Relaxed structures: MgSe

In MgSe, every Se atom was replaced by S or Te. Each began in the structure of MgSe, and the atoms and the lattice relaxed within its symmetry.

MgSe (Pmmn), relaxed in LDA (GPAW):
{"group": "Pmmn", "origin": 2, "cell": {"a": 4.163, "b": 12.86, "c": 6.086}, "sites": [["Mg", "2a", 0.25, 0.25, 0.0744], ["Mg", "4e", 0.25, 0.5997, 0.4299], ["Se", "2b", 0.25, 0.75, 0.1618], ["Se", "4e", 0.25, 0.0942, 0.3277]]}

MgSe (Pmmn), relaxed in SCAN+rVV10 (VASP):
{"group": "Pmmn", "origin": 2, "cell": {"a": 4.204, "b": 12.969, "c": 6.078}, "sites": [["Mg", "2a", 0.25, 0.25, 0.0697], ["Mg", "4e", 0.25, 0.5991, 0.435], ["Se", "2b", 0.25, 0.75, 0.1672], ["Se", "4e", 0.25, 0.093, 0.3217]]}

MgS (Pmmn), relaxed in r2SCAN (VASP):
{"group": "Pmmn", "origin": 2, "cell": {"a": 4.038, "b": 12.405, "c": 5.811}, "sites": [["Mg", "2a", 0.25, 0.25, 0.0764], ["Mg", "4e", 0.25, 0.599, 0.4281], ["S", "2b", 0.25, 0.75, 0.1607], ["S", "4e", 0.25, 0.0946, 0.3323]]}

MgS (Pmmn), relaxed in LDA (GPAW):
{"group": "Pmmn", "origin": 2, "cell": {"a": 3.989, "b": 12.29, "c": 5.759}, "sites": [["Mg", "2a", 0.25, 0.25, 0.0788], ["Mg", "4e", 0.25, 0.5992, 0.4252], ["S", "2b", 0.25, 0.75, 0.1578], ["S", "4e", 0.25, 0.0949, 0.334]]}

MgS (Pmmn), relaxed in SCAN+rVV10 (VASP):
{"group": "Pmmn", "origin": 2, "cell": {"a": 4.027, "b": 12.376, "c": 5.781}, "sites": [["Mg", "2a", 0.25, 0.25, 0.0778], ["Mg", "4e", 0.25, 0.5987, 0.4254], ["S", "2b", 0.25, 0.75, 0.1587], ["S", "4e", 0.25, 0.0953, 0.3346]]}

MgTe (Pmmn), relaxed in LDA (GPAW):
{"group": "Pmmn", "origin": 2, "cell": {"a": 4.48, "b": 13.853, "c": 6.665}, "sites": [["Mg", "2a", 0.25, 0.25, 0.0676], ["Mg", "4e", 0.25, 0.5998, 0.4359], ["Te", "2b", 0.25, 0.75, 0.1677], ["Te", "4e", 0.25, 0.0938, 0.3209]]}

MgTe (Pmmn), relaxed in SCAN+rVV10 (VASP):
{"group": "Pmmn", "origin": 2, "cell": {"a": 4.535, "b": 14.045, "c": 6.644}, "sites": [["Mg", "2a", 0.25, 0.25, 0.0601], ["Mg", "4e", 0.25, 0.5991, 0.4451], ["Te", "2b", 0.25, 0.75, 0.1773], ["Te", "4e", 0.25, 0.0911, 0.309]]}

MgS (Pmmn), held on the lattice of MgSe, relaxed in r2SCAN (VASP):
{"group": "Pmmn", "origin": 2, "cell": {"a": 4.22, "b": 12.992, "c": 6.136}, "sites": [["Mg", "2a", 0.25, 0.25, 0.0953], ["Mg", "4e", 0.25, 0.5986, 0.4155], ["S", "2b", 0.25, 0.75, 0.1449], ["S", "4e", 0.25, 0.0983, 0.3604]]}

MgS (Pmmn), held on the lattice of MgSe, relaxed in PBEsol (VASP):
{"group": "Pmmn", "origin": 2, "cell": {"a": 4.207, "b": 12.972, "c": 6.183}, "sites": [["Mg", "2a", 0.25, 0.25, 0.0982], ["Mg", "4e", 0.25, 0.5991, 0.4131], ["S", "2b", 0.25, 0.75, 0.142], ["S", "4e", 0.25, 0.0988, 0.3636]]}

MgS (Pmmn), held on the lattice of MgSe, relaxed in LDA (GPAW):
{"group": "Pmmn", "origin": 2, "cell": {"a": 4.163, "b": 12.86, "c": 6.086}, "sites": [["Mg", "2a", 0.25, 0.25, 0.0984], ["Mg", "4e", 0.25, 0.5989, 0.4118], ["S", "2b", 0.25, 0.75, 0.1417], ["S", "4e", 0.25, 0.0987, 0.3632]]}

MgS (Pmmn), held on the lattice of MgSe, relaxed in SCAN+rVV10 (VASP):
{"group": "Pmmn", "origin": 2, "cell": {"a": 4.205, "b": 12.97, "c": 6.078}, "sites": [["Mg", "2a", 0.25, 0.25, 0.0977], ["Mg", "4e", 0.25, 0.5985, 0.4127], ["S", "2b", 0.25, 0.75, 0.1425], ["S", "4e", 0.25, 0.0985, 0.3625]]}
